Relaxed structures: Ti4FeNi

The outermost plane of Fe on both faces of a (110) film of Ti4FeNi was replaced by Cr, Co or Cu. The film has 24 atoms in its cell. They relaxed, at the in-plane lattice that an earlier step gave it.

A (110) film of Ti4FeNi, about 8 Å thick, relaxed in PBEsol:
24
Lattice="9.5084 0 0 0 4.1824 0 0 0 19.2762" pbc="T T F"
Ti 3.305 2.091 6.528
Ti 6.203 2.091 6.528
Ti 1.36 0 6.573
Ti 8.149 0 6.573
Ni 4.754 0 6.651
Fe 0 2.091 6.701
Ni 4.754 2.091 8.522
Fe 0 0 8.564
Ti 3.232 0 8.579
Ti 6.276 0 8.579
Ti 1.474 2.091 8.581
Ti 8.035 2.091 8.581
Ti 1.474 0 10.695
Ti 8.035 0 10.695
Fe 0 2.091 10.712
Ti 3.232 2.091 10.697
Ti 6.276 2.091 10.697
Ni 4.754 0 10.754
Fe 0 0 12.576
Ni 4.754 2.091 12.625
Ti 3.305 0 12.748
Ti 6.203 0 12.748
Ti 1.36 2.091 12.703
Ti 8.149 2.091 12.703

A (110) film of Ti4FeNi, about 8 Å thick, relaxed in r2SCAN:
24
Lattice="9.5084 0 0 0 4.1824 0 0 0 19.2762" pbc="T T F"
Ti 1.361 0 6.525
Ti 8.147 0 6.525
Ti 3.304 2.091 6.475
Ti 6.204 2.091 6.475
Ni 4.754 0 6.605
Fe 0 2.091 6.657
Fe 0 0 8.55
Ni 4.754 2.091 8.481
Ti 3.241 0 8.564
Ti 6.267 0 8.564
Ti 1.474 2.091 8.568
Ti 8.034 2.091 8.568
Ti 1.474 0 10.708
Ti 8.034 0 10.708
Fe 0 2.091 10.726
Ti 3.241 2.091 10.712
Ti 6.267 2.091 10.712
Ni 4.754 0 10.795
Fe 0 0 12.619
Ni 4.754 2.091 12.671
Ti 3.304 0 12.801
Ti 6.204 0 12.801
Ti 1.361 2.091 12.751
Ti 8.147 2.091 12.751

A (110) film of Ti4FeNi, about 8 Å thick, with Cr for the outermost Fe, relaxed in PBEsol:
24
Lattice="9.5084 0 0 0 4.1824 0 0 0 19.2201" pbc="T T F"
Ti 1.395 0 6.549
Ti 8.113 0 6.549
Ti 3.294 2.091 6.472
Ti 6.215 2.091 6.472
Ni 4.754 0 6.64
Cr 0 2.091 6.578
Ni 4.754 2.091 8.485
Fe 0 0 8.562
Ti 3.239 0 8.558
Ti 6.269 0 8.558
Ti 1.471 2.091 8.556
Ti 8.037 2.091 8.556
Ti 1.471 0 10.665
Ni 4.754 0 10.735
Ti 8.037 0 10.665
Fe 0 2.091 10.658
Ti 3.239 2.091 10.662
Ti 6.269 2.091 10.662
Cr 0 0 12.642
Ni 4.754 2.091 12.58
Ti 3.294 0 12.748
Ti 6.215 0 12.748
Ti 1.395 2.091 12.671
Ti 8.113 2.091 12.671

A (110) film of Ti4FeNi, about 8 Å thick, with Cr for the outermost Fe, relaxed in r2SCAN:
24
Lattice="9.5084 0 0 0 4.1824 0 0 0 19.2201" pbc="T T F"
Ti 3.296 2.091 6.417
Ti 6.213 2.091 6.417
Ti 1.399 0 6.509
Ti 8.11 0 6.509
Cr 0 2.091 6.508
Ni 4.754 0 6.603
Ti 3.247 0 8.543
Ti 6.261 0 8.543
Ti 1.47 2.091 8.543
Ni 4.754 2.091 8.46
Ti 8.038 2.091 8.543
Fe 0 0 8.552
Ti 1.47 0 10.678
Ti 8.038 0 10.678
Fe 0 2.091 10.668
Ti 3.247 2.091 10.677
Ti 6.261 2.091 10.677
Ni 4.754 0 10.76
Ni 4.754 2.091 12.617
Cr 0 0 12.712
Ti 1.399 2.091 12.711
Ti 8.11 2.091 12.711
Ti 3.296 0 12.803
Ti 6.213 0 12.803

A (110) film of Ti4FeNi, about 8 Å thick, with Co for the outermost Fe, relaxed in PBEsol:
24
Lattice="9.5084 0 0 0 4.1824 0 0 0 19.2201" pbc="T T F"
Ti 1.364 0 6.548
Ti 8.144 0 6.548
Ti 3.314 2.091 6.505
Ti 6.194 2.091 6.505
Ni 4.754 0 6.614
Co 0 2.091 6.671
Fe 0 0 8.527
Ti 3.227 0 8.543
Ti 6.282 0 8.543
Ni 4.754 2.091 8.508
Ti 1.481 2.091 8.559
Ti 8.027 2.091 8.559
Ti 1.481 0 10.661
Ni 4.754 0 10.712
Ti 8.027 0 10.661
Fe 0 2.091 10.693
Ti 3.227 2.091 10.677
Ti 6.282 2.091 10.677
Co 0 0 12.549
Ni 4.754 2.091 12.606
Ti 3.314 0 12.715
Ti 6.194 0 12.715
Ti 1.364 2.091 12.672
Ti 8.144 2.091 12.672

A (110) film of Ti4FeNi, about 8 Å thick, with Co for the outermost Fe, relaxed in r2SCAN:
24
Lattice="9.5084 0 0 0 4.1824 0 0 0 19.2201" pbc="T T F"
Ti 1.365 0 6.495
Ti 8.144 0 6.495
Ti 3.311 2.091 6.457
Ti 6.198 2.091 6.457
Ni 4.754 0 6.566
Co 0 2.091 6.646
Fe 0 0 8.516
Ti 3.235 0 8.527
Ti 6.273 0 8.527
Ti 1.482 2.091 8.549
Ni 4.754 2.091 8.471
Ti 8.027 2.091 8.549
Ti 1.482 0 10.671
Ni 4.754 0 10.749
Ti 8.027 0 10.671
Fe 0 2.091 10.705
Ti 3.235 2.091 10.693
Ti 6.273 2.091 10.693
Co 0 0 12.574
Ti 1.365 2.091 12.725
Ni 4.754 2.091 12.654
Ti 8.144 2.091 12.725
Ti 3.311 0 12.763
Ti 6.198 0 12.763

A (110) film of Ti4FeNi, about 8 Å thick, with Cu for the outermost Fe, relaxed in PBEsol:
24
Lattice="9.5084 0 0 0 4.1824 0 0 0 19.2201" pbc="T T F"
Cu 0 2.091 6.414
Ti 3.324 2.091 6.491
Ti 6.184 2.091 6.491
Ti 1.428 0 6.602
Ni 4.754 0 6.631
Ti 8.081 0 6.602
Fe 0 0 8.493
Ni 4.754 2.091 8.489
Ti 3.235 0 8.554
Ti 6.274 0 8.554
Ti 1.487 2.091 8.553
Ti 8.022 2.091 8.553
Ti 1.487 0 10.667
Ni 4.754 0 10.731
Ti 8.022 0 10.667
Fe 0 2.091 10.727
Ti 3.235 2.091 10.666
Ti 6.274 2.091 10.666
Ti 1.428 2.091 12.618
Ni 4.754 2.091 12.589
Ti 8.081 2.091 12.618
Ti 3.324 0 12.73
Ti 6.184 0 12.73
Cu 0 0 12.806

A (110) film of Ti4FeNi, about 8 Å thick, with Cu for the outermost Fe, relaxed in r2SCAN:
24
Lattice="9.5084 0 0 0 4.1824 0 0 0 19.2201" pbc="T T F"
Cu 0 2.091 6.4
Ti 3.322 2.091 6.428
Ti 6.186 2.091 6.428
Ti 1.437 0 6.552
Ni 4.754 0 6.577
Ti 8.072 0 6.552
Ni 4.754 2.091 8.412
Fe 0 0 8.484
Ti 3.247 0 8.538
Ti 6.261 0 8.538
Ti 1.492 2.091 8.545
Ti 8.016 2.091 8.545
Ti 1.492 0 10.675
Ti 8.016 0 10.675
Fe 0 2.091 10.737
Ti 3.247 2.091 10.682
Ti 6.261 2.091 10.682
Ni 4.754 0 10.808
Ni 4.754 2.091 12.643
Ti 1.437 2.091 12.668
Ti 8.072 2.091 12.668
Cu 0 0 12.82
Ti 3.322 0 12.792
Ti 6.186 0 12.792
